Relaxed structures: RhSn2

A uniaxial stress strained RhSn2 along [100]. Positive strain is tensile. The atoms and the rest of the lattice relaxed, so that the only stress is the imposed one.

RhSn2 (Cmce), -2% uniaxial strain along [100], relaxed in r2SCAN:
{"group": "Cmce", "cell": {"a": 12.06, "b": 6.361, "c": 6.358}, "sites": [["Rh", "8d", 0.1188, 0, 0], ["Sn", "8e", 0.25, 0.2461, 0.75], ["Sn", "8f", 0, 0.1625, 0.3381]]}

RhSn2 (Cmce), -2% uniaxial strain along [100], relaxed in PBEsol:
{"group": "Cmce", "cell": {"a": 11.984, "b": 6.334, "c": 6.33}, "sites": [["Rh", "8d", 0.1184, 0, 0], ["Sn", "8e", 0.25, 0.2438, 0.75], ["Sn", "8f", 0, 0.162, 0.3385]]}

RhSn2 (Cmce), -2% uniaxial strain along [100], relaxed in HSE12:
{"group": "Cmce", "cell": {"a": 12.008, "b": 6.306, "c": 6.304}, "sites": [["Rh", "8d", 0.1193, 0, 0], ["Sn", "8e", 0.25, 0.2455, 0.75], ["Sn", "8f", 0, 0.1632, 0.3375]]}

RhSn2 (Cmce), -2% uniaxial strain along [100], relaxed in HSE06:
{"group": "Cmce", "cell": {"a": 12.037, "b": 6.326, "c": 6.321}, "sites": [["Rh", "8d", 0.1191, 0, 0], ["Sn", "8e", 0.25, 0.245, 0.75], ["Sn", "8f", 0, 0.1633, 0.3374]]}

RhSn2 (Cmce), -1% uniaxial strain along [100], relaxed in r2SCAN:
{"group": "Cmce", "cell": {"a": 12.183, "b": 6.346, "c": 6.337}, "sites": [["Rh", "8d", 0.1185, 0, 0], ["Sn", "8e", 0.25, 0.2465, 0.75], ["Sn", "8f", 0, 0.1634, 0.3373]]}

RhSn2 (Cmce), -1% uniaxial strain along [100], relaxed in PBEsol:
{"group": "Cmce", "cell": {"a": 12.106, "b": 6.318, "c": 6.309}, "sites": [["Rh", "8d", 0.1181, 0, 0], ["Sn", "8e", 0.25, 0.2442, 0.75], ["Sn", "8f", 0, 0.1629, 0.3377]]}

RhSn2 (Cmce), -1% uniaxial strain along [100], relaxed in HSE12:
{"group": "Cmce", "cell": {"a": 12.13, "b": 6.292, "c": 6.284}, "sites": [["Rh", "8d", 0.1189, 0, 0], ["Sn", "8e", 0.25, 0.2458, 0.75], ["Sn", "8f", 0, 0.1643, 0.3365]]}

RhSn2 (Cmce), -1% uniaxial strain along [100], relaxed in HSE06:
{"group": "Cmce", "cell": {"a": 12.159, "b": 6.311, "c": 6.301}, "sites": [["Rh", "8d", 0.1187, 0, 0], ["Sn", "8e", 0.25, 0.2454, 0.75], ["Sn", "8f", 0, 0.1643, 0.3365]]}

RhSn2 (Cmce), +1% uniaxial strain along [100], relaxed in r2SCAN:
{"group": "Cmce", "cell": {"a": 12.43, "b": 6.313, "c": 6.301}, "sites": [["Rh", "8d", 0.1179, 0, 0], ["Sn", "8e", 0.25, 0.2471, 0.75], ["Sn", "8f", 0, 0.1651, 0.3356]]}

RhSn2 (Cmce), +1% uniaxial strain along [100], relaxed in PBEsol:
{"group": "Cmce", "cell": {"a": 12.351, "b": 6.285, "c": 6.272}, "sites": [["Rh", "8d", 0.1175, 0, 0], ["Sn", "8e", 0.25, 0.245, 0.75], ["Sn", "8f", 0, 0.1645, 0.336]]}

RhSn2 (Cmce), +1% uniaxial strain along [100], relaxed in HSE12:
{"group": "Cmce", "cell": {"a": 12.375, "b": 6.263, "c": 6.253}, "sites": [["Rh", "8d", 0.1183, 0, 0], ["Sn", "8e", 0.25, 0.2465, 0.75], ["Sn", "8f", 0, 0.166, 0.3347]]}

RhSn2 (Cmce), +1% uniaxial strain along [100], relaxed in HSE06:
{"group": "Cmce", "cell": {"a": 12.405, "b": 6.28, "c": 6.268}, "sites": [["Rh", "8d", 0.1181, 0, 0], ["Sn", "8e", 0.25, 0.2461, 0.75], ["Sn", "8f", 0, 0.1659, 0.3348]]}

RhSn2 (Cmce), +2% uniaxial strain along [100], relaxed in r2SCAN:
{"group": "Cmce", "cell": {"a": 12.553, "b": 6.297, "c": 6.286}, "sites": [["Rh", "8d", 0.1177, 0, 0], ["Sn", "8e", 0.25, 0.2474, 0.75], ["Sn", "8f", 0, 0.1658, 0.3348]]}

RhSn2 (Cmce), +2% uniaxial strain along [100], relaxed in PBEsol:
{"group": "Cmce", "cell": {"a": 12.473, "b": 6.269, "c": 6.257}, "sites": [["Rh", "8d", 0.1173, 0, 0], ["Sn", "8e", 0.25, 0.2452, 0.75], ["Sn", "8f", 0, 0.1652, 0.3352]]}

RhSn2 (Cmce), +2% uniaxial strain along [100], relaxed in HSE12:
{"group": "Cmce", "cell": {"a": 12.498, "b": 6.249, "c": 6.238}, "sites": [["Rh", "8d", 0.118, 0, 0], ["Sn", "8e", 0.25, 0.2468, 0.75], ["Sn", "8f", 0, 0.1666, 0.3339]]}

RhSn2 (Cmce), +2% uniaxial strain along [100], relaxed in HSE06:
{"group": "Cmce", "cell": {"a": 12.528, "b": 6.265, "c": 6.254}, "sites": [["Rh", "8d", 0.1179, 0, 0], ["Sn", "8e", 0.25, 0.2464, 0.75], ["Sn", "8f", 0, 0.1665, 0.334]]}

RhSn2 (Cmce), +2% uniaxial strain along [100], other dimensions held, relaxed in r2SCAN:
{"group": "Cmce", "cell": {"a": 12.553, "b": 6.33, "c": 6.318}, "sites": [["Rh", "8d", 0.1177, 0, 0], ["Sn", "8e", 0.25, 0.2472, 0.75], ["Sn", "8f", 0, 0.166, 0.3346]]}

RhSn2 (Cmce), +2% uniaxial strain along [100], other dimensions held, relaxed in PBEsol:
{"group": "Cmce", "cell": {"a": 12.473, "b": 6.302, "c": 6.288}, "sites": [["Rh", "8d", 0.1173, 0, 0], ["Sn", "8e", 0.25, 0.245, 0.75], ["Sn", "8f", 0, 0.1654, 0.3351]]}

RhSn2 (Cmce), +2% uniaxial strain along [100], other dimensions held, relaxed in HSE12:
{"group": "Cmce", "cell": {"a": 12.498, "b": 6.278, "c": 6.267}, "sites": [["Rh", "8d", 0.1181, 0, 0], ["Sn", "8e", 0.25, 0.2466, 0.75], ["Sn", "8f", 0, 0.1669, 0.3338]]}

RhSn2 (Cmce), +2% uniaxial strain along [100], other dimensions held, relaxed in HSE06:
{"group": "Cmce", "cell": {"a": 12.528, "b": 6.296, "c": 6.283}, "sites": [["Rh", "8d", 0.1179, 0, 0], ["Sn", "8e", 0.25, 0.2462, 0.75], ["Sn", "8f", 0, 0.1668, 0.3339]]}
